Tetragonal BaTaAu4Al4 from first principles

BaTaAu4Al4 was derived from BaZrAu4Al4 (P4mm; itself made from EuAu2Al2 by substitution) by replacing Zr by Ta.

Structure relaxed by PBE in the program VASP. Relaxed separately: the machine-learned potential PET-OMat-S.

Computing times, on virtual CPUs of a shared server
Method | k-points | One run
PBE (VASP) | 8×8×3 | 3.1 min on 1 CPU
r2SCAN (VASP) | 8×8×3 | 3.4 min on 4 CPUs
PET-OMat-S | n/a | under 1 s on 1 CPU
One run is the wall time to compute the 10-atom cell from scratch, at fixed geometry with those k-points, plus any analysis of its bands, orbitals and charges, which differs between methods.

The density of states is a broadened average over interpolated bands, and can be 20% or more from the value at the Fermi level itself.

The crystal is tetragonal (P4mm). Its primitive cell in fractional coordinates:
a, b, c = 4.326, 4.326, 10.815 Å; α, β, γ = 90°, 90°, 90°
Al 0 0 0.1408
Al 0.5 0.5 0.8891
Al 0 0.5 0.4764
Al 0.5 0 0.4764
Ta 0.5 0.5 0.2481
Ba 0 0 0.7482
Au 0 0 0.3587
Au 0.5 0.5 0.6193
Au 0 0.5 0.0215
Au 0.5 0 0.0215

Method | Formation energy (eV/atom) | Volume per atom (Å³) | Bulk modulus (GPa) | Density of states at E_F (states/eV per atom)
PBE | −0.267 | 20.24 | n/a | 0.52
PET-OMat-S | −0.271 | 20.25 | 81 | n/a

It has no band gap in PBE, and the states at the Fermi level are mainly Ta d and Au d.

At 0 K, PET-OMat-S finds no imaginary vibration in a supercell of 40 atoms.